Relaxed structures: Mg2ZnCl6

In a sheet of Mg2ZnCl6, one Cl atom in 18 (next to 1 Mg and 2 Zn) was replaced by S, Se or Br. All runs used one cell of 27 atoms, in which the atoms and the in-plane lattice relaxed.

A sheet of Mg2ZnCl6, relaxed in PBE (GPAW):
27
Lattice="8.2441 7.1475 0 -10.3092 3.5738 0 0 0 15.7601" pbc="T T F"
Cl -2.381 1.395 6.505
Cl -5.843 2.581 6.498
Cl -9.307 3.767 6.509
Cl 0.314 3.767 6.509
Cl -3.069 4.968 6.505
Cl -6.532 6.155 6.498
Cl 3.089 6.155 6.498
Cl -0.374 7.341 6.509
Cl -3.757 8.542 6.505
Zn -0.344 1.787 7.88
Mg -3.767 2.981 7.882
Mg -7.231 4.167 7.878
Mg 2.39 4.167 7.878
Zn -1.033 5.361 7.88
Mg -4.455 6.555 7.882
Mg 5.166 6.555 7.882
Mg 1.702 7.74 7.878
Zn -1.721 8.934 7.88
Cl 1.692 2.179 9.255
Cl -1.691 3.381 9.251
Cl -5.154 4.567 9.262
Cl 4.466 4.567 9.262
Cl 1.004 5.753 9.255
Cl -2.379 6.954 9.251
Cl 7.242 6.954 9.251
Cl 3.778 8.14 9.262
Cl 0.316 9.327 9.255

S substituting for Cl (next to 1 Mg and 2 Zn) in a sheet of Mg2ZnCl6, 1 in 18, spin-polarized, relaxed in PBE (GPAW):
27
Lattice="8.3391 7.1779 0 -10.4087 3.5668 0 0 0 15.7601" pbc="T T F"
Cl -2.482 1.389 6.459
Cl -5.898 2.592 6.525
Cl 0.347 3.806 6.477
Cl -3.085 4.977 6.5
Cl -6.583 6.147 6.525
Cl 3.112 6.171 6.521
Cl -0.334 7.34 6.477
Cl -3.859 8.533 6.459
S -9.437 3.754 6.784
Zn -0.408 1.818 7.784
Zn -1.007 5.378 7.818
Zn -1.773 8.905 7.784
Mg -3.801 2.975 7.866
Mg 2.424 4.172 7.901
Mg -4.493 6.571 7.866
Mg 5.211 6.575 7.875
Mg 1.731 7.771 7.901
Mg -7.218 4.181 7.976
Cl -1.667 3.362 9.187
Cl 1.005 5.765 9.246
Cl -2.369 7.004 9.187
Cl 1.752 2.213 9.292
Cl -5.122 4.585 9.288
Cl 4.527 4.583 9.261
Cl 7.272 6.972 9.252
Cl 3.836 8.171 9.261
Cl 0.379 9.34 9.292

Se substituting for Cl (next to 1 Mg and 2 Zn) in a sheet of Mg2ZnCl6, 1 in 18, spin-polarized, relaxed in PBE (GPAW):
27
Lattice="8.4241 7.1999 0 -10.4958 3.5556 0 0 0 15.7601" pbc="T T F"
Cl -2.545 1.378 6.456
Cl -5.913 2.593 6.541
Cl 0.356 3.825 6.486
Cl -3.098 4.98 6.522
Cl -6.598 6.152 6.541
Cl 3.14 6.182 6.542
Cl -0.32 7.336 6.486
Cl -3.923 8.53 6.456
Se -9.488 3.75 6.644
Zn -0.47 1.804 7.766
Zn -0.991 5.386 7.807
Zn -1.838 8.906 7.766
Mg -3.819 2.97 7.883
Mg 2.447 4.175 7.909
Mg -4.514 6.579 7.883
Mg 5.242 6.587 7.899
Mg 1.751 7.788 7.909
Mg -7.188 4.193 8.003
Cl -1.667 3.354 9.184
Cl -2.374 7.022 9.184
Cl 7.305 6.984 9.25
Cl 1.796 2.189 9.264
Cl -5.118 4.592 9.318
Cl 4.562 4.588 9.272
Cl 1.021 5.774 9.254
Cl 3.868 8.191 9.272
Cl 0.409 9.39 9.264

Br substituting for Cl (next to 1 Mg and 2 Zn) in a sheet of Mg2ZnCl6, 1 in 18, relaxed in PBE (GPAW):
27
Lattice="8.2787 7.1673 0 -10.3488 3.5793 0 0 0 15.7601" pbc="T T F"
Br -9.352 3.771 6.304
Cl -2.423 1.403 6.511
Cl -5.849 2.583 6.52
Cl 0.316 3.801 6.516
Cl -3.082 4.979 6.53
Cl -6.541 6.176 6.52
Cl 3.1 6.17 6.518
Cl -0.365 7.335 6.516
Cl -3.799 8.544 6.511
Zn -0.356 1.799 7.854
Mg -3.778 2.986 7.904
Mg -7.224 4.181 7.895
Mg 2.401 4.179 7.895
Zn -1.033 5.374 7.892
Mg -4.469 6.571 7.904
Mg 5.183 6.571 7.893
Mg 1.711 7.758 7.895
Zn -1.732 8.944 7.854
Cl 1.696 2.174 9.241
Cl 7.28 6.975 9.228
Cl 0.312 9.358 9.241
Cl -1.686 3.382 9.254
Cl -5.163 4.578 9.286
Cl 4.484 4.581 9.279
Cl 1.011 5.767 9.271
Cl -2.38 6.98 9.254
Cl 3.794 8.159 9.279
